Relaxed structures: Li2AuAlAs2

One point defect at a time was put into Li2AuAlAs2: Li vacancy (4-fold site); Au-on-Al antisite. The perfect cell has 24 atoms. Its lattice was held, and the atoms relaxed.

Li2AuAlAs2 (R3m), relaxed in PBEsol (VASP):
{"group": "R3m", "cell": {"a": 4.253, "c": 20.709}, "sites": [["Al", "3a", 0, 0, 0.8779], ["As", "3a", 0, 0, 0.5021], ["As", "3a", 0, 0, 0.9942], ["Au", "3a", 0, 0, 0.3736], ["Li", "3a", 0, 0, 0.1117], ["Li", "3a", 0, 0, 0.6405]]}

A neutral Li vacancy (4-fold site) in Li2AuAlAs2 (R3m), 24-atom cell, relaxed in PBEsol (VASP):
{"group": "R3m", "cell": {"a": 8.505, "c": 20.709}, "sites": [["Al", "3a", 0, 0, 0.3878], ["Al", "9b", 0.0079, 0.5039, 0.3757], ["As", "3a", 0, 0, 0.0016], ["As", "3a", 0, 0, 0.5095], ["As", "9b", 0.0006, 0.5003, 0.4943], ["As", "9b", 0.0053, 0.5026, 0.0033], ["Au", "3a", 0, 0, 0.8702], ["Au", "9b", 0.0059, 0.5029, 0.8696], ["Li", "3a", 0, 0, 0.1347], ["Li", "9b", 0.0068, 0.5034, 0.1388], ["Li", "9b", 0.1693, 0.3385, 0.9465]]}

A neutral Au-on-Al antisite in Li2AuAlAs2 (R3m), 24-atom cell, relaxed in PBEsol (VASP):
{"group": "R3m", "cell": {"a": 8.505, "c": 20.709}, "sites": [["Al", "9b", 0.0047, 0.5024, 0.8777], ["As", "3a", 0, 0, 0.5021], ["As", "3a", 0, 0, 0.9987], ["As", "9b", 0.0012, 0.5006, 0.9975], ["As", "9b", 0.1711, 0.3422, 0.8359], ["Au", "3a", 0, 0, 0.3715], ["Au", "3a", 0, 0, 0.8752], ["Au", "9b", 0.1687, 0.3374, 0.7045], ["Li", "3a", 0, 0, 0.1175], ["Li", "3a", 0, 0, 0.6366], ["Li", "9b", 0.0075, 0.5037, 0.6325], ["Li", "9b", 0.1803, 0.3607, 0.4514]]}
